Relaxed structures: K2NiAs2

In K2NiAs2, one Ni atom in 6 was replaced by Cu or Pd. All runs used one cell of 30 atoms, in which the atoms and the lattice relaxed.

K2NiAs2 (C2/c), relaxed in PBE (Quantum ESPRESSO):
{"group": "C2/c", "cell": {"a": 6.626, "b": 14.133, "c": 5.786, "beta": 90.11}, "sites": [["As", "8f", 0.1854, 0.101, 0.2505], ["K", "4e", 0, 0.2078, 0.75], ["K", "4e", 0, 0.412, 0.25], ["Ni", "4a", 0, 0, 0]]}

Cu substituting for Ni in K2NiAs2 (C2/c), 1 in 6, relaxed in PBE (Quantum ESPRESSO):
{"group": "P-1", "cell": {"a": 8.765, "b": 9.705, "c": 9.799, "alpha": 94.13, "beta": 97.32, "gamma": 97.52}, "sites": [["As", "2i", 0.0396, 0.7459, 0.544], ["As", "2i", 0.1321, 0.285, 0.0873], ["As", "2i", 0.2087, 0.3796, 0.5758], ["As", "2i", 0.2871, 0.9143, 0.1243], ["As", "2i", 0.3778, 0.4073, 0.2139], ["As", "2i", 0.4649, 0.9675, 0.7386], ["Cu", "1d", 0.5, 0, 0], ["K", "2i", 0.0794, 0.6204, 0.2077], ["K", "2i", 0.0865, 0.004, 0.8299], ["K", "2i", 0.2427, 0.039, 0.4552], ["K", "2i", 0.2534, 0.6735, 0.8316], ["K", "2i", 0.4166, 0.2969, 0.8729], ["K", "2i", 0.4196, 0.6787, 0.4908], ["Ni", "1g", 0, 0.5, 0.5], ["Ni", "2i", 0.1661, 0.3313, 0.3315], ["Ni", "2i", 0.3387, 0.1613, 0.1678]]}

Pd substituting for Ni in K2NiAs2 (C2/c), 1 in 6, relaxed in PBE (Quantum ESPRESSO):
{"group": "P-1", "cell": {"a": 8.812, "b": 9.736, "c": 9.817, "alpha": 93.24, "beta": 98.3, "gamma": 97.86}, "sites": [["As", "2i", 0.0392, 0.7447, 0.545], ["As", "2i", 0.1259, 0.2886, 0.0897], ["As", "2i", 0.2085, 0.3793, 0.5783], ["As", "2i", 0.2858, 0.9179, 0.1367], ["As", "2i", 0.3742, 0.4107, 0.2127], ["As", "2i", 0.4668, 0.9585, 0.7397], ["K", "2i", 0.0774, 0.6209, 0.2088], ["K", "2i", 0.0886, 0.0032, 0.8338], ["K", "2i", 0.2422, 0.043, 0.4605], ["K", "2i", 0.2546, 0.6687, 0.8346], ["K", "2i", 0.4166, 0.2929, 0.8771], ["K", "2i", 0.4171, 0.6738, 0.4903], ["Ni", "1g", 0, 0.5, 0.5], ["Ni", "2i", 0.1672, 0.3348, 0.334], ["Ni", "2i", 0.3294, 0.1645, 0.1739], ["Pd", "1d", 0.5, 0, 0]]}
